Crystal record: TiCoSn (P-62m)

TiCoSn was built from ZrCoSn (P-62m) by replacing Zr by Ti.

How was it computed?
r2SCAN: meta-GGA DFT (VASP), gave the structure
PBEsol: plane-wave DFT (VASP), relaxed for itself
PET-OMat-S: machine-learned potential, relaxed for itself

Computing times, on virtual CPUs of a shared AMD EPYC server
Method | k-points | One run
r2SCAN (VASP) | 5×5×9 | 6 min on 8 CPUs
PBEsol (VASP) | 5×5×9 | 2.7 min on 4 CPUs
PET-OMat-S | n/a | under 1 s on 1 CPU
One run is the wall time to compute the 9-atom cell from scratch, at fixed geometry with those k-points, plus any analysis of its bands, orbitals and charges, which differs between methods.

A machine-learned potential finds that this structure, once disturbed, distorts and gains at least 17 meV per atom. r2SCAN tends to overstate a metal's moments. The density of states is a broadened average over interpolated bands, and can be 20% or more from the value at the Fermi level itself. The spins were started parallel, and another order may lie lower.

Where are the atoms?
The crystal is hexagonal (P-62m). Its primitive cell in fractional coordinates:
a, b, c = 7.126, 7.126, 3.214 Å; α, β, γ = 90°, 90°, 120°
Co 0 0 0
Co 0.6667 0.3333 0.5
Co 0.3333 0.6667 0.5
Ti 0 0.6148 0
Ti 0.6148 0 0
Ti 0.3852 0.3852 0
Sn 0 0.2787 0.5
Sn 0.2787 0 0.5
Sn 0.7213 0.7213 0.5

What is known of its stability?
At 0 K, PET-OMat-S finds it unstable, with imaginary vibration in a supercell of 36 atoms (down to 68i cm⁻¹).

What does the calculation predict?
Formation energy (eV/atom): r2SCAN gives −0.293, PBEsol gives −0.393, PET-OMat-S gives −0.329
Spin moment per atom (μB): r2SCAN gives 0.19, PBEsol gives 0.14
Volume per atom (Å³): r2SCAN gives 15.70, PBEsol gives 15.30, PET-OMat-S gives 15.91
Bulk modulus (GPa): PET-OMat-S gives 142
Density of states at E_F (states/eV per atom): r2SCAN gives 0.43, PBEsol gives 0.65

It has no band gap in r2SCAN, and the states at the Fermi level are mainly Ti d and Co d.